CuAgAl2S3Te (Cm)

CuAgAl2S3Te was derived from Cu2Al2S3Te (C2) by replacing 50% of the Cu by Ag in an ordered pattern, then rearranging the Al and Ag atoms into a pattern of space group Cm.

VASP relaxed the cell in HSE06, with PBE PAW potentials (Al, S, Cu, Ag, Te_GW), a 500 eV cutoff, Gaussian smearing of 0.02 eV, 25% exact exchange screened at 0.2 1/Å, and energies, forces and stresses corrected to twice the k-points along each axis by r2SCAN's change. A copy was also relaxed with r2SCAN (VASP).

Computing times, on virtual CPUs of a shared Intel Xeon server
Method | k-points | One run
HSE06 (VASP) | 3×3×3 | 5.5 min on 8 CPUs
r2SCAN (VASP) | 5×5×5 | 5.8 min on 2 CPUs
MS2 (VASP) | 5×5×5 | 6.8 min on 2 CPUs
rMS-RPBEl (VASP) | 5×5×5 | 7.1 min on 2 CPUs
sX-LDA (VASP) | 3×3×3 | 3.6 min on 8 CPUs
One run is the wall time to compute the 8-atom cell from scratch, at fixed geometry with those k-points, plus any analysis of its bands, orbitals and charges, which differs between methods. Semilocal runs correct the energies, forces and stresses of HSE06 (VASP) for a coarse k-mesh, and a single run's time leaves them out.

Spin-orbit coupling is left out of the properties listed below, though the crystal holds Te. The formation energy's elemental references include the S8 molecule. The HSE06 k-mesh is coarse, which can put its gap about 0.05 eV off.

The crystal is monoclinic (Cm). Its primitive cell in JSON:
{"lattice_angstrom": [[-0.042, -5.4723, -0.1105], [-2.4284, 0.1394, 4.9034], [-4.0249, 2.6946, -4.9315]], "species": ["Al", "Al", "Ag", "S", "S", "S", "Cu", "Te"], "fractional": [[0.3262, 0.1322, 0.7364], [0.8533, 0.6051, 0.7364], [0.567, 0.8459, 0.2785], [0.1827, 0.4616, 0.9562], [0.4671, 0.277, 0.5158], [0.9981, 0.746, 0.5158], [0.1355, 0.4144, 0.271], [0.7305, 0.0094, 0.0043]]}

Method | Band gap (eV) | Formation energy (eV/atom) | Volume per atom (Å³)
HSE06 | 2.01 | −0.761 | 21.85
r2SCAN | 1.43 | −0.760 | 21.60

In HSE06 the conduction edge is mainly S s and Al s. PBEsol+D3(BJ) in the program Quantum ESPRESSO disagrees on the band gap, giving 0.87 eV. PBEsol in the program VASP disagrees on the band gap, giving 0.92 eV.

At 0 K, the machine-learned potential MACE-MPA-0+D3(BJ) finds no imaginary vibration in a supercell of 64 atoms.